Relaxed structures: Cd2WMoO8

A uniaxial stress strained Cd2WMoO8 along [001]. Positive strain is tensile. Indices refer to the conventional cell of the ordered crystal (P2). The atoms and the rest of the lattice relaxed, so that the only stress is the imposed one.

Cd2WMoO8 (P2), -2.4% uniaxial strain along [001], relaxed in PBEsol (Quantum ESPRESSO):
{"group": "P2", "cell": {"a": 4.922, "b": 5.937, "c": 5.072, "beta": 90.6}, "sites": [["Cd", "1a", 0, 0.6936, 0], ["Cd", "1c", 0.5, 0.3032, 0], ["Mo", "1d", 0.5, 0.817, 0.5], ["O", "2e", 0.1381, 0.3726, 0.7416], ["O", "2e", 0.1955, 0.9066, 0.7], ["O", "2e", 0.3046, 0.093, 0.2974], ["O", "2e", 0.3644, 0.6309, 0.259], ["W", "1b", 0, 0.18, 0.5]]}

Cd2WMoO8 (P2), -1.2% uniaxial strain along [001], relaxed in PBEsol (Quantum ESPRESSO):
{"group": "P2", "cell": {"a": 4.983, "b": 5.91, "c": 5.049, "beta": 90.85}, "sites": [["Cd", "1a", 0, 0.6932, 0], ["Cd", "1c", 0.5, 0.3034, 0], ["Mo", "1d", 0.5, 0.818, 0.5], ["O", "2e", 0.1375, 0.3727, 0.7424], ["O", "2e", 0.1973, 0.9057, 0.7004], ["O", "2e", 0.3026, 0.0939, 0.2971], ["O", "2e", 0.3652, 0.6309, 0.2581], ["W", "1b", 0, 0.179, 0.5]]}

Cd2WMoO8 (P2), +1.2% uniaxial strain along [001], relaxed in PBEsol (Quantum ESPRESSO):
{"group": "P2", "cell": {"a": 5.003, "b": 5.859, "c": 5.104, "beta": 91.29}, "sites": [["Cd", "1a", 0, 0.3079, 0], ["Cd", "1b", 0, 0.6959, 0.5], ["Mo", "1d", 0.5, 0.1796, 0.5], ["O", "2e", 0.2559, 0.6277, 0.864], ["O", "2e", 0.2564, 0.3687, 0.3671], ["O", "2e", 0.2965, 0.9039, 0.2991], ["O", "2e", 0.2991, 0.0963, 0.7996], ["W", "1c", 0.5, 0.8234, 0]]}

Cd2WMoO8 (P2), +2.4% uniaxial strain along [001], relaxed in PBEsol (Quantum ESPRESSO):
{"group": "P2", "cell": {"a": 4.98, "b": 5.836, "c": 5.164, "beta": 91.49}, "sites": [["Cd", "1a", 0, 0.3085, 0], ["Cd", "1b", 0, 0.6956, 0.5], ["Mo", "1d", 0.5, 0.1783, 0.5], ["O", "2e", 0.2549, 0.628, 0.865], ["O", "2e", 0.2554, 0.3683, 0.3682], ["O", "2e", 0.2963, 0.9028, 0.2976], ["O", "2e", 0.2989, 0.0974, 0.7984], ["W", "1c", 0.5, 0.8247, 0]]}

Cd2WMoO8 (P2), +2.4% uniaxial strain along [001], other dimensions held, relaxed in PBEsol (Quantum ESPRESSO):
{"group": "P2", "cell": {"a": 5.026, "b": 5.884, "c": 5.164, "beta": 91.11}, "sites": [["Cd", "1a", 0, 0.3095, 0], ["Cd", "1b", 0, 0.6953, 0.5], ["Mo", "1d", 0.5, 0.1779, 0.5], ["O", "2e", 0.2559, 0.6308, 0.8658], ["O", "2e", 0.2565, 0.3655, 0.369], ["O", "2e", 0.2983, 0.9021, 0.2994], ["O", "2e", 0.3009, 0.0978, 0.8001], ["W", "1c", 0.5, 0.825, 0]]}
